Relaxed structures: HfMoN2

In HfMoN2, every Mo atom was replaced by Zr or Ta. Each began in the structure of HfMoN2, and the atoms and the lattice relaxed within its symmetry.

HfMoN2 (P-6m2), relaxed in LDA (SIESTA):
{"group": "P-6m2", "cell": {"a": 2.96, "c": 5.481}, "sites": [["Hf", "1d", "1/3", "2/3", 0.5], ["Mo", "1a", 0, 0, 0], ["N", "2i", "2/3", "1/3", 0.2388]]}

HfTaN2 (P-6m2), held on the lattice of HfMoN2, relaxed in PBEsol (our DFT code):
{"group": "P-6m2", "cell": {"a": 2.975, "c": 5.515}, "sites": [["Hf", "1d", "1/3", "2/3", 0.5], ["N", "2i", "2/3", "1/3", 0.241], ["Ta", "1a", 0, 0, 0]]}

HfTaN2 (P-6m2), held on the lattice of HfMoN2, relaxed in r2SCAN (our DFT code):
{"group": "P-6m2", "cell": {"a": 2.98, "c": 5.607}, "sites": [["Hf", "1d", "1/3", "2/3", 0.5], ["N", "2i", "2/3", "1/3", 0.2407], ["Ta", "1a", 0, 0, 0]]}

HfTaN2 (P-6m2), held on the lattice of HfMoN2, relaxed in LDA (SIESTA):
{"group": "P-6m2", "cell": {"a": 2.96, "c": 5.481}, "sites": [["Hf", "1d", "1/3", "2/3", 0.5], ["N", "2i", "2/3", "1/3", 0.2414], ["Ta", "1a", 0, 0, 0]]}
